TiVPd2Si4 (P4/mmm)

This crystal was built from TiVNi2Si4 (Pmm2; itself made from TiSi by substitution) by replacing Ni by Pd.

Our DFT code relaxed the cell in PBEsol, with our DFT code's soft PAW datasets, plane waves to 420 eV, Gaussian smearing of 0.1 eV. A copy was also relaxed with the hybrid HSE06 (our DFT code), the machine-learned potential PET-OMat-S and r2SCAN (our DFT code).

Computing times, on virtual CPUs of a shared AMD EPYC server
Method | k-points | One run
PBEsol (our DFT code) | 10×6×10 | 53 s on 1 CPU
r2SCAN (our DFT code) | 10×6×10 | 42 s on 1 CPU
TASK (VASP) | 10×6×10 | not given
HSE06 (our DFT code) | 8×5×8 | 1.7 min on 4 CPUs
PET-OMat-S | n/a | under 1 s on 1 CPU
PBEsol+DMFT (w2dynamics) | 10×10×6 | not given
One run is the wall time to compute the 8-atom cell from scratch, at fixed geometry with those k-points, plus any analysis of its bands, orbitals and charges, which differs between methods. DMFT's k-points and times are for primitive cells, which can have fewer atoms, and one run covers its bands and all the iterations of its loop.

HSE06 tends to make a metal's bands too wide and its moments too large, so a GGA is often nearer to measurement. The density of states is a broadened average over interpolated bands, and can be 20% or more from the value at the Fermi level itself.

Formation energy (eV/atom): PBEsol gives −0.517, HSE06 gives −0.471, PET-OMat-S gives −0.424, r2SCAN gives −0.381
Volume per atom (Å³): PBEsol gives 13.45, HSE06 gives 13.55, PET-OMat-S gives 13.88, r2SCAN gives 13.61
Bulk modulus (GPa): PBEsol gives 173, PET-OMat-S gives 152, r2SCAN gives 166
Density of states at E_F (states/eV per atom): PBEsol gives 0.60, HSE06 gives 0.46, r2SCAN gives 0.60
Shear modulus (GPa): PBEsol gives 26, PET-OMat-S gives 30, r2SCAN gives 13
Debye temperature from elasticity (K): PBEsol gives 286, PET-OMat-S gives 306, r2SCAN gives 205
Highest phonon at Γ (cm⁻¹): PBEsol gives 352, HSE06 gives 361, PET-OMat-S gives 315, r2SCAN gives 348

It has no band gap in PBEsol. It has none in HSE06 either. Dynamical mean-field theory (PBEsol+DMFT in w2dynamics; U = 3.7 eV and J = 0.57 eV on Ti d; U = 4.9 eV and J = 0.64 eV on V d) describes the paramagnet at 600 K. Such results depend on U and J. The paramagnet is a Fermi liquid. It has a mass enhancement of 1.2 and no large unscreened d moment.

At 0 K, PBEsol finds no imaginary vibration at the zone centre, though HSE06 finds it unstable against strain.

{"space_group": "P4/mmm (No. 123)", "abc_angstrom": [4.082, 4.082, 6.457], "angles": [90, 90, 90], "sites": [["Si", "4i", 0, 0.5, 0.2629], ["Ti", "1a", 0, 0, 0], ["V", "1b", 0, 0, 0.5], ["Pd", "1d", 0.5, 0.5, 0.5], ["Pd", "1c", 0.5, 0.5, 0]]}